Relaxed structures: Hf2TiCN2

One point defect at a time was put into Hf2TiCN2: N vacancy (site 1 of 4); N vacancy (site 4 of 4); Hf-on-Ti antisite (next to 6 N). The perfect cell has 36 atoms. Its lattice was held, and the atoms relaxed.

Hf2TiCN2 (P3m1), relaxed in PBE (VASP):
{"group": "P3m1", "cell": {"a": 3.18, "c": 15.456}, "sites": [["C", "1b", "1/3", "2/3", 0.4165], ["C", "1c", "2/3", "1/3", 0.5778], ["Hf", "1a", 0, 0, 0.0074], ["Hf", "1b", "1/3", "2/3", 0.66], ["Hf", "1c", "2/3", "1/3", 0.3329], ["Hf", "1c", "2/3", "1/3", 0.8357], ["N", "1a", 0, 0, 0.2451], ["N", "1a", 0, 0, 0.7515], ["N", "1b", "1/3", "2/3", 0.9203], ["N", "1c", "2/3", "1/3", 0.0896], ["Ti", "1a", 0, 0, 0.497], ["Ti", "1b", "1/3", "2/3", 0.1662]]}

A neutral N vacancy (site 1 of 4) in Hf2TiCN2 (P3m1), 36-atom cell, relaxed in PBE (VASP):
{"group": "P31m", "cell": {"a": 5.508, "c": 15.456}, "sites": [["C", "1a", 0, 0, 0.5778], ["C", "2b", "1/3", "2/3", 0.5778], ["C", "3c", 0, 0.6677, 0.4169], ["Hf", "1a", 0, 0, 0.3301], ["Hf", "1a", 0, 0, 0.8366], ["Hf", "2b", "1/3", "2/3", 0.3348], ["Hf", "2b", "1/3", "2/3", 0.8359], ["Hf", "3c", 0, 0.3391, 0.0054], ["Hf", "3c", 0, 0.6663, 0.6599], ["N", "2b", "1/3", "2/3", 0.0896], ["N", "3c", 0, 0.3307, 0.2446], ["N", "3c", 0, 0.3307, 0.7511], ["N", "3c", 0, 0.6653, 0.9193], ["Ti", "3c", 0, 0.3321, 0.497], ["Ti", "3c", 0, 0.6374, 0.1689]]}

A neutral N vacancy (site 4 of 4) in Hf2TiCN2 (P3m1), 36-atom cell, relaxed in PBE (VASP):
{"group": "P31m", "cell": {"a": 5.508, "c": 15.456}, "sites": [["C", "1a", 0, 0, 0.4163], ["C", "2b", "1/3", "2/3", 0.4164], ["C", "3c", 0, 0.3323, 0.5778], ["Hf", "1a", 0, 0, 0.6611], ["Hf", "2b", "1/3", "2/3", 0.6605], ["Hf", "3c", 0, 0.3334, 0.3328], ["Hf", "3c", 0, 0.3427, 0.8357], ["Hf", "3c", 0, 0.6576, 0.0078], ["N", "2b", "1/3", "2/3", 0.9208], ["N", "3c", 0, 0.3336, 0.0899], ["N", "3c", 0, 0.6657, 0.7507], ["N", "3c", 0, 0.6688, 0.245], ["Ti", "1a", 0, 0, 0.1649], ["Ti", "2b", "1/3", "2/3", 0.1662], ["Ti", "3c", 0, 0.6669, 0.4969]]}

A neutral Hf-on-Ti antisite (next to 6 N) in Hf2TiCN2 (P3m1), 36-atom cell, relaxed in PBE (VASP):
{"group": "P31m", "cell": {"a": 5.508, "c": 15.456}, "sites": [["C", "1a", 0, 0, 0.4184], ["C", "2b", "1/3", "2/3", 0.4181], ["C", "3c", 0, 0.3333, 0.5783], ["Hf", "1a", 0, 0, 0.1679], ["Hf", "1a", 0, 0, 0.6602], ["Hf", "2b", "1/3", "2/3", 0.6599], ["Hf", "3c", 0, 0.3339, 0.8348], ["Hf", "3c", 0, 0.335, 0.3358], ["Hf", "3c", 0, 0.6649, 0.0045], ["N", "1a", 0, 0, 0.9181], ["N", "2b", "1/3", "2/3", 0.9187], ["N", "3c", 0, 0.3351, 0.0875], ["N", "3c", 0, 0.6647, 0.2471], ["N", "3c", 0, 0.6668, 0.7509], ["Ti", "2b", "1/3", "2/3", 0.1654], ["Ti", "3c", 0, 0.6675, 0.4982]]}
